Relaxed structures: ZnTe

In ZnTe, every Te atom was replaced by S or Se. Each began in the structure of ZnTe, and the atoms and the lattice relaxed within its symmetry.

ZnTe (F-43m), relaxed in PBE+SOC (SIESTA):
{"group": "F-43m", "cell": {"a": 6.236}, "sites": [["Te", "4c", 0.25, 0.25, 0.25], ["Zn", "4b", 0, 0, 0.5]]}

ZnS (F-43m), relaxed in PBE+SOC (SIESTA):
{"group": "F-43m", "cell": {"a": 5.478}, "sites": [["S", "4c", 0.25, 0.25, 0.25], ["Zn", "4b", 0, 0, 0.5]]}

ZnSe (F-43m), relaxed in PBE+SOC (SIESTA):
{"group": "F-43m", "cell": {"a": 5.782}, "sites": [["Se", "4c", 0.25, 0.25, 0.25], ["Zn", "4b", 0, 0, 0.5]]}
